Relaxed structures: Sn4PbSe5

Hydrostatic pressure was applied to Sn4PbSe5. The atoms and the lattice relaxed at each pressure.

Sn4PbSe5 (I4/m), relaxed in SOGGA (VASP):
{"group": "I4/m", "cell": {"a": 9.413, "c": 5.948}, "sites": [["Pb", "2b", 0, 0, 0.5], ["Se", "2a", 0, 0, 0], ["Se", "8h", 0.1008, 0.3052, 0.5], ["Sn", "8h", 0.1016, 0.2998, 0]]}

Sn4PbSe5 (I4/m), relaxed in HSE06 (VASP):
{"group": "I4/m", "cell": {"a": 9.558, "c": 6.046}, "sites": [["Pb", "2b", 0, 0, 0.5], ["Se", "2a", 0, 0, 0], ["Se", "8h", 0.1005, 0.305, 0.5], ["Sn", "8h", 0.1002, 0.3005, 0]]}

Sn4PbSe5 (I4/m), at 2 GPa, relaxed in PBEsol (our DFT code):
{"group": "I4/m", "cell": {"a": 9.36, "c": 5.914}, "sites": [["Pb", "2b", 0, 0, 0.5], ["Se", "2a", 0, 0, 0], ["Se", "8h", 0.1007, 0.3052, 0.5], ["Sn", "8h", 0.1017, 0.2998, 0]]}

Sn4PbSe5 (I4/m), at 2 GPa, relaxed in r2SCAN (our DFT code):
{"group": "I4/m", "cell": {"a": 9.464, "c": 5.981}, "sites": [["Pb", "2b", 0, 0, 0.5], ["Se", "2a", 0, 0, 0], ["Se", "8h", 0.1005, 0.3052, 0.5], ["Sn", "8h", 0.1008, 0.3002, 0]]}

Sn4PbSe5 (I4/m), at 2 GPa, relaxed in HSE06 (VASP):
{"group": "I4/m", "cell": {"a": 9.445, "c": 5.974}, "sites": [["Pb", "2b", 0, 0, 0.5], ["Se", "2a", 0, 0, 0], ["Se", "8h", 0.1005, 0.3051, 0.5], ["Sn", "8h", 0.1008, 0.3001, 0]]}

Sn4PbSe5 (I4/m), at 2 GPa, relaxed in LDA (CP2K):
{"group": "I4/m", "cell": {"a": 9.272, "c": 5.858}, "sites": [["Pb", "2b", 0, 0, 0.5], ["Se", "2a", 0, 0, 0], ["Se", "8h", 0.1007, 0.304, 0.5], ["Sn", "8h", 0.1014, 0.2997, 0]]}

Sn4PbSe5 (I4/m), at 4 GPa, relaxed in PBEsol (our DFT code):
{"group": "I4/m", "cell": {"a": 9.267, "c": 5.857}, "sites": [["Pb", "2b", 0, 0, 0.5], ["Se", "2a", 0, 0, 0], ["Se", "8h", 0.1006, 0.3054, 0.5], ["Sn", "8h", 0.102, 0.2996, 0]]}

Sn4PbSe5 (I4/m), at 4 GPa, relaxed in r2SCAN (our DFT code):
{"group": "I4/m", "cell": {"a": 9.367, "c": 5.92}, "sites": [["Pb", "2b", 0, 0, 0.5], ["Se", "2a", 0, 0, 0], ["Se", "8h", 0.1005, 0.3054, 0.5], ["Sn", "8h", 0.1013, 0.2999, 0]]}

Sn4PbSe5 (I4/m), at 4 GPa, relaxed in HSE06 (VASP):
{"group": "I4/m", "cell": {"a": 9.348, "c": 5.912}, "sites": [["Pb", "2b", 0, 0, 0.5], ["Se", "2a", 0, 0, 0], ["Se", "8h", 0.1006, 0.3053, 0.5], ["Sn", "8h", 0.1013, 0.2999, 0]]}

Sn4PbSe5 (I4/m), at 4 GPa, relaxed in LDA (CP2K):
{"group": "I4/m", "cell": {"a": 9.185, "c": 5.804}, "sites": [["Pb", "2b", 0, 0, 0.5], ["Se", "2a", 0, 0, 0], ["Se", "8h", 0.1006, 0.3042, 0.5], ["Sn", "8h", 0.1016, 0.2996, 0]]}

Sn4PbSe5 (I4/m), at 8 GPa, relaxed in PBEsol (our DFT code):
{"group": "I4/m", "cell": {"a": 9.112, "c": 5.761}, "sites": [["Pb", "2b", 0, 0, 0.5], ["Se", "2a", 0, 0, 0], ["Se", "8h", 0.1004, 0.306, 0.5], ["Sn", "8h", 0.1025, 0.2992, 0]]}

Sn4PbSe5 (I4/m), at 8 GPa, relaxed in SOGGA (VASP):
{"group": "I4/m", "cell": {"a": 9.068, "c": 5.724}, "sites": [["Pb", "2b", 0, 0, 0.5], ["Se", "2a", 0, 0, 0], ["Se", "8h", 0.1003, 0.3066, 0.5], ["Sn", "8h", 0.1029, 0.2988, 0]]}

Sn4PbSe5 (I4/m), at 8 GPa, relaxed in r2SCAN (our DFT code):
{"group": "I4/m", "cell": {"a": 9.204, "c": 5.819}, "sites": [["Pb", "2b", 0, 0, 0.5], ["Se", "2a", 0, 0, 0], ["Se", "8h", 0.1004, 0.3058, 0.5], ["Sn", "8h", 0.102, 0.2996, 0]]}

Sn4PbSe5 (I4/m), at 8 GPa, relaxed in HSE06 (VASP):
{"group": "I4/m", "cell": {"a": 9.186, "c": 5.809}, "sites": [["Pb", "2b", 0, 0, 0.5], ["Se", "2a", 0, 0, 0], ["Se", "8h", 0.1005, 0.3057, 0.5], ["Sn", "8h", 0.1019, 0.2995, 0]]}

Sn4PbSe5 (I4/m), at 8 GPa, relaxed in LDA (CP2K):
{"group": "I4/m", "cell": {"a": 9.038, "c": 5.713}, "sites": [["Pb", "2b", 0, 0, 0.5], ["Se", "2a", 0, 0, 0], ["Se", "8h", 0.1005, 0.3046, 0.5], ["Sn", "8h", 0.1019, 0.2994, 0]]}
